Relaxed structures: InGa3As4

In InGa3As4, one In atom in 4 was replaced by Mg or Pb. All runs used one cell of 32 atoms, in which the atoms and the lattice relaxed.

Mg substituting for In in InGa3As4 (P-43m), 1 in 4, relaxed in PBEsol:
{"group": "I-43m", "cell": {"a": 11.513}, "sites": [["As", "8c", 0.1274, 0.1274, 0.8726], ["As", "24g", 0.1295, 0.1295, 0.3694], ["Ga", "24g", 0.0025, 0.2491, 0.7509], ["In", "6b", 0, 0, 0.5], ["Mg", "2a", 0, 0, 0]]}

Pb substituting for In in InGa3As4 (P-43m), 1 in 4, relaxed in PBEsol:
{"group": "I-43m", "cell": {"a": 11.596}, "sites": [["As", "8c", 0.1353, 0.1353, 0.8647], ["As", "24g", 0.1293, 0.1293, 0.3705], ["Ga", "24g", 0.0011, 0.2515, 0.2515], ["In", "6b", 0, 0, 0.5], ["Pb", "2a", 0, 0, 0]]}
